Relaxed structures: Mg2Cd3HgTe6

In Mg2Cd3HgTe6, one Hg atom in 4 was replaced by Al or In. All runs used one cell of 48 atoms, in which the atoms and the lattice relaxed.

Mg2Cd3HgTe6 (P3m1), relaxed in r2SCAN+rVV10:
{"group": "P3m1", "cell": {"a": 4.597, "c": 22.43}, "sites": [["Cd", "1a", 0, 0, 0.0006], ["Cd", "1a", 0, 0, 0.5006], ["Cd", "1c", "2/3", "1/3", 0.3324], ["Hg", "1c", "2/3", "1/3", 0.8322], ["Mg", "1b", "1/3", "2/3", 0.1676], ["Mg", "1b", "1/3", "2/3", 0.6678], ["Te", "1a", 0, 0, 0.3749], ["Te", "1a", 0, 0, 0.875], ["Te", "1b", "1/3", "2/3", 0.0433], ["Te", "1b", "1/3", "2/3", 0.5434], ["Te", "1c", "2/3", "1/3", 0.2063], ["Te", "1c", "2/3", "1/3", 0.7058]]}

Mg2Cd3HgTe6 (P3m1), relaxed in HSE06:
{"group": "P3m1", "cell": {"a": 4.623, "c": 22.569}, "sites": [["Cd", "1a", 0, 0, 0.0006], ["Cd", "1a", 0, 0, 0.5008], ["Cd", "1c", "2/3", "1/3", 0.3324], ["Hg", "1c", "2/3", "1/3", 0.8322], ["Mg", "1b", "1/3", "2/3", 0.1674], ["Mg", "1b", "1/3", "2/3", 0.6678], ["Te", "1a", 0, 0, 0.375], ["Te", "1a", 0, 0, 0.8747], ["Te", "1b", "1/3", "2/3", 0.0432], ["Te", "1b", "1/3", "2/3", 0.5435], ["Te", "1c", "2/3", "1/3", 0.2063], ["Te", "1c", "2/3", "1/3", 0.7061]]}

Al substituting for Hg in Mg2Cd3HgTe6 (P3m1), 1 in 4, relaxed in r2SCAN:
{"group": "P3m1", "cell": {"a": 9.258, "c": 22.488}, "sites": [["Al", "1a", 0, 0, 0.8348], ["Cd", "1a", 0, 0, 0.3329], ["Cd", "1c", "2/3", "1/3", 0.0028], ["Cd", "1c", "2/3", "1/3", 0.503], ["Cd", "3d", 0.1637, 0.3275, 0.9998], ["Cd", "3d", 0.1665, 0.333, 0.5004], ["Cd", "3d", 0.5003, 0.0006, 0.3324], ["Hg", "3d", 0.5022, 0.0045, 0.8319], ["Mg", "1b", "1/3", "2/3", 0.1637], ["Mg", "1b", "1/3", "2/3", 0.666], ["Mg", "3d", 0.3333, 0.1666, 0.1685], ["Mg", "3d", 0.3343, 0.1671, 0.669], ["Te", "1a", 0, 0, 0.2064], ["Te", "1a", 0, 0, 0.7155], ["Te", "1b", "1/3", "2/3", 0.0373], ["Te", "1b", "1/3", "2/3", 0.5422], ["Te", "1c", "2/3", "1/3", 0.3761], ["Te", "1c", "2/3", "1/3", 0.8772], ["Te", "3d", 0.0014, 0.5007, 0.7045], ["Te", "3d", 0.0019, 0.501, 0.2054], ["Te", "3d", 0.1569, 0.3138, 0.872], ["Te", "3d", 0.1667, 0.3334, 0.3745], ["Te", "3d", 0.3307, 0.1654, 0.5448], ["Te", "3d", 0.3331, 0.1665, 0.044]]}

Al substituting for Hg in Mg2Cd3HgTe6 (P3m1), 1 in 4, relaxed in PBEsol:
{"group": "P3m1", "cell": {"a": 9.178, "c": 22.317}, "sites": [["Al", "1a", 0, 0, 0.8355], ["Cd", "1a", 0, 0, 0.3332], ["Cd", "1c", "2/3", "1/3", 0.0034], ["Cd", "1c", "2/3", "1/3", 0.5026], ["Cd", "3d", 0.1639, 0.3279, 0.9996], ["Cd", "3d", 0.1665, 0.333, 0.5], ["Cd", "3d", 0.5003, 0.0006, 0.3328], ["Hg", "3d", 0.503, 0.0059, 0.8318], ["Mg", "1b", "1/3", "2/3", 0.1636], ["Mg", "1b", "1/3", "2/3", 0.6657], ["Mg", "3d", 0.3334, 0.1667, 0.1686], ["Mg", "3d", 0.3336, 0.1668, 0.6685], ["Te", "1a", 0, 0, 0.2072], ["Te", "1a", 0, 0, 0.7157], ["Te", "1b", "1/3", "2/3", 0.037], ["Te", "1b", "1/3", "2/3", 0.5415], ["Te", "1c", "2/3", "1/3", 0.376], ["Te", "1c", "2/3", "1/3", 0.878], ["Te", "3d", 0.0012, 0.5006, 0.7051], ["Te", "3d", 0.0022, 0.5011, 0.2062], ["Te", "3d", 0.1587, 0.3174, 0.8722], ["Te", "3d", 0.1667, 0.3334, 0.3745], ["Te", "3d", 0.331, 0.1655, 0.5439], ["Te", "3d", 0.3327, 0.1664, 0.0435]]}

Al substituting for Hg in Mg2Cd3HgTe6 (P3m1), 1 in 4, relaxed in r2SCAN+rVV10:
{"group": "P3m1", "cell": {"a": 9.208, "c": 22.346}, "sites": [["Al", "1a", 0, 0, 0.8348], ["Cd", "1a", 0, 0, 0.3329], ["Cd", "1c", "2/3", "1/3", 0.0021], ["Cd", "1c", "2/3", "1/3", 0.5031], ["Cd", "3d", 0.1636, 0.3273, 0.9997], ["Cd", "3d", 0.1665, 0.333, 0.5004], ["Cd", "3d", 0.5003, 0.0007, 0.3325], ["Hg", "3d", 0.5015, 0.003, 0.8324], ["Mg", "1b", "1/3", "2/3", 0.1634], ["Mg", "1b", "1/3", "2/3", 0.6662], ["Mg", "3d", 0.3334, 0.1667, 0.1686], ["Mg", "3d", 0.3342, 0.1671, 0.6692], ["Te", "1a", 0, 0, 0.2063], ["Te", "1a", 0, 0, 0.7153], ["Te", "1b", "1/3", "2/3", 0.0369], ["Te", "1b", "1/3", "2/3", 0.5421], ["Te", "1c", "2/3", "1/3", 0.3761], ["Te", "1c", "2/3", "1/3", 0.8766], ["Te", "3d", 0.0014, 0.5007, 0.7048], ["Te", "3d", 0.0022, 0.5011, 0.2054], ["Te", "3d", 0.1572, 0.3144, 0.8721], ["Te", "3d", 0.1667, 0.3334, 0.3745], ["Te", "3d", 0.3307, 0.1653, 0.5447], ["Te", "3d", 0.3334, 0.1667, 0.0438]]}

Al substituting for Hg in Mg2Cd3HgTe6 (P3m1), 1 in 4, relaxed in HSE06:
{"group": "P3m1", "cell": {"a": 9.276, "c": 22.446}, "sites": [["Al", "1a", 0, 0, 0.8358], ["Cd", "1a", 0, 0, 0.3326], ["Cd", "1c", "2/3", "1/3", 0.0015], ["Cd", "1c", "2/3", "1/3", 0.5033], ["Cd", "3d", 0.1642, 0.3283, 0.9998], ["Cd", "3d", 0.1664, 0.3329, 0.5008], ["Cd", "3d", 0.5003, 0.0005, 0.3326], ["Hg", "3d", 0.5021, 0.0041, 0.8326], ["Mg", "1b", "1/3", "2/3", 0.1642], ["Mg", "1b", "1/3", "2/3", 0.6663], ["Mg", "3d", 0.3334, 0.1667, 0.1679], ["Mg", "3d", 0.3344, 0.1672, 0.6695], ["Te", "1a", 0, 0, 0.2058], ["Te", "1a", 0, 0, 0.7161], ["Te", "1b", "1/3", "2/3", 0.0378], ["Te", "1b", "1/3", "2/3", 0.5422], ["Te", "1c", "2/3", "1/3", 0.376], ["Te", "1c", "2/3", "1/3", 0.8751], ["Te", "3d", 0.0015, 0.5007, 0.2053], ["Te", "3d", 0.0016, 0.5008, 0.7053], ["Te", "3d", 0.1581, 0.3163, 0.8715], ["Te", "3d", 0.1666, 0.3332, 0.3745], ["Te", "3d", 0.3308, 0.1654, 0.545], ["Te", "3d", 0.3334, 0.1667, 0.0431]]}

In substituting for Hg in Mg2Cd3HgTe6 (P3m1), 1 in 4, spin-polarized, relaxed in r2SCAN:
{"group": "P3m1", "cell": {"a": 9.279, "c": 22.584}, "sites": [["Cd", "1a", 0, 0, 0.3325], ["Cd", "1c", "2/3", "1/3", 0.0017], ["Cd", "1c", "2/3", "1/3", 0.4999], ["Cd", "3d", 0.1669, 0.3337, 0.5002], ["Cd", "3d", 0.1673, 0.3346, 0.0024], ["Cd", "3d", 0.5, 0, 0.3326], ["Hg", "3d", 0.5019, 0.0037, 0.8314], ["In", "1a", 0, 0, 0.8343], ["Mg", "1b", "1/3", "2/3", 0.1692], ["Mg", "1b", "1/3", "2/3", 0.6671], ["Mg", "3d", 0.3333, 0.1666, 0.1681], ["Mg", "3d", 0.3351, 0.1675, 0.6662], ["Te", "1a", 0, 0, 0.2063], ["Te", "1a", 0, 0, 0.7039], ["Te", "1b", "1/3", "2/3", 0.0452], ["Te", "1b", "1/3", "2/3", 0.5429], ["Te", "1c", "2/3", "1/3", 0.3744], ["Te", "1c", "2/3", "1/3", 0.8757], ["Te", "3d", 0.1667, 0.3334, 0.3745], ["Te", "3d", 0.1703, 0.3407, 0.8762], ["Te", "3d", 0.3333, 0.1666, 0.0437], ["Te", "3d", 0.3334, 0.1667, 0.5424], ["Te", "3d", 0.5, 0.0001, 0.7049], ["Te", "3d", 0.5003, 0.0005, 0.2065]]}

In substituting for Hg in Mg2Cd3HgTe6 (P3m1), 1 in 4, spin-polarized, relaxed in PBEsol:
{"group": "P3m1", "cell": {"a": 9.214, "c": 22.346}, "sites": [["Cd", "1a", 0, 0, 0.333], ["Cd", "1c", "2/3", "1/3", 0.0023], ["Cd", "1c", "2/3", "1/3", 0.5005], ["Cd", "3d", 0.1668, 0.3337, 0.4999], ["Cd", "3d", 0.1671, 0.3342, 0.0022], ["Cd", "3d", 0.5002, 0.0003, 0.3331], ["Hg", "3d", 0.5026, 0.0051, 0.8314], ["In", "1a", 0, 0, 0.8367], ["Mg", "1b", "1/3", "2/3", 0.169], ["Mg", "1b", "1/3", "2/3", 0.6666], ["Mg", "3d", 0.3332, 0.1666, 0.168], ["Mg", "3d", 0.3343, 0.1671, 0.6664], ["Te", "1a", 0, 0, 0.2067], ["Te", "1a", 0, 0, 0.707], ["Te", "1b", "1/3", "2/3", 0.0438], ["Te", "1b", "1/3", "2/3", 0.5419], ["Te", "1c", "2/3", "1/3", 0.3747], ["Te", "1c", "2/3", "1/3", 0.876], ["Te", "3d", 0.1667, 0.3334, 0.3743], ["Te", "3d", 0.1708, 0.3415, 0.8756], ["Te", "3d", 0.3328, 0.1664, 0.5418], ["Te", "3d", 0.333, 0.1665, 0.0427], ["Te", "3d", 0.5, 0, 0.7052], ["Te", "3d", 0.5003, 0.0005, 0.2068]]}

In substituting for Hg in Mg2Cd3HgTe6 (P3m1), 1 in 4, spin-polarized, relaxed in r2SCAN+rVV10:
{"group": "P3m1", "cell": {"a": 9.231, "c": 22.436}, "sites": [["Cd", "1a", 0, 0, 0.3325], ["Cd", "1c", "2/3", "1/3", 0.0021], ["Cd", "1c", "2/3", "1/3", 0.5005], ["Cd", "3d", 0.1669, 0.3338, 0.5001], ["Cd", "3d", 0.1675, 0.3349, 0.0021], ["Cd", "3d", 0.5001, 0.0003, 0.3327], ["Hg", "3d", 0.5025, 0.005, 0.8309], ["In", "1a", 0, 0, 0.8363], ["Mg", "1b", "1/3", "2/3", 0.1694], ["Mg", "1b", "1/3", "2/3", 0.667], ["Mg", "3d", 0.3331, 0.1666, 0.168], ["Mg", "3d", 0.334, 0.167, 0.6665], ["Te", "1a", 0, 0, 0.2061], ["Te", "1a", 0, 0, 0.7059], ["Te", "1b", "1/3", "2/3", 0.0451], ["Te", "1b", "1/3", "2/3", 0.5427], ["Te", "1c", "2/3", "1/3", 0.3748], ["Te", "1c", "2/3", "1/3", 0.8759], ["Te", "3d", 0.1667, 0.3334, 0.3744], ["Te", "3d", 0.1712, 0.3423, 0.8758], ["Te", "3d", 0.3329, 0.1664, 0.0433], ["Te", "3d", 0.3329, 0.1665, 0.5425], ["Te", "3d", 0.5001, 0.0002, 0.7046], ["Te", "3d", 0.5004, 0.0008, 0.2064]]}
